Relaxed structures: InAl2N3

In InAl2N3, one In atom in 4 was replaced by Cd, Sn or Er. All runs used one cell of 24 atoms, in which the atoms and the lattice relaxed.

InAl2N3 (P21), relaxed in PBE (VASP):
{"group": "P2_1", "cell": {"a": 3.256, "b": 5.274, "c": 8.723, "beta": 100.75}, "sites": [["Al", "2a", 0.1191, 0.4968, 0.2381], ["Al", "2a", 0.227, 0.0033, 0.454], ["In", "2a", 0.4416, 0.5007, 0.8833], ["N", "2a", 0.1256, 0.1401, 0.2511], ["N", "2a", 0.223, 0.6305, 0.4461], ["N", "2a", 0.4337, 0.0885, 0.8674]]}

Cd substituting for In in InAl2N3 (P21), 1 in 4, spin-polarized, relaxed in PBE (VASP):
24
Lattice="-3.225 0.0002 5.2816 -3.2271 -0.001 -5.2829 -1.6142 -8.6626 -0.0013" pbc="T T T"
N -3.233 -2.186 -3.382
N -4.842 -4.796 -3.332
Al -3.227 -3.929 -2.653
Al -4.847 -6.588 -2.642
In -4.839 -0.993 -2.627
N -4.817 -6.434 -0.756
N -6.46 -3.865 -0.691
N -3.219 -3.857 -0.69
N -4.84 -1.226 -0.483
N -1.613 -1.153 -0.478
Cd -6.451 -7.721 0.007
In -3.227 -7.684 -0.025
Al -4.839 -4.706 -0.011
Al -1.613 -4.716 -0.007
Al -6.454 -2.078 0.013
Al -3.225 -2.074 0.014
N -4.837 -4.793 1.946
N -3.22 -2.181 1.901
N -3.227 -7.516 2.151
N -6.453 -7.518 2.261
Al -4.834 -6.586 2.638
Al -3.226 -3.924 2.628
In -4.84 -1 2.621
N -4.862 -6.438 4.524

Sn substituting for In in InAl2N3 (P21), 1 in 4, spin-polarized, relaxed in PBE (VASP):
24
Lattice="-3.2577 0.0056 5.2903 -3.2578 -0.0056 -5.2904 -1.6288 -8.6154 -0.0091" pbc="T T T"
N -3.253 -2.174 -3.394
N -4.889 -4.77 -3.337
Al -3.257 -3.91 -2.665
In -4.886 -1.005 -2.671
Al -4.9 -6.549 -2.639
N -4.91 -6.453 -0.736
N -3.256 -3.856 -0.693
N -6.517 -3.849 -0.692
N -4.886 -1.157 -0.49
N -1.629 -1.162 -0.472
Sn -6.515 -7.623 -0.008
In -3.26 -7.634 -0.01
Al -4.887 -4.689 -0.012
Al -1.628 -4.693 -0.013
Al -6.52 -2.063 0.015
Al -3.252 -2.065 0.014
N -3.263 -2.165 1.895
N -4.884 -4.765 1.954
N -3.257 -7.458 2.171
N -6.516 -7.443 2.159
Al -3.258 -3.898 2.626
In -4.887 -1.003 2.645
Al -4.873 -6.544 2.651
N -4.865 -6.452 4.555
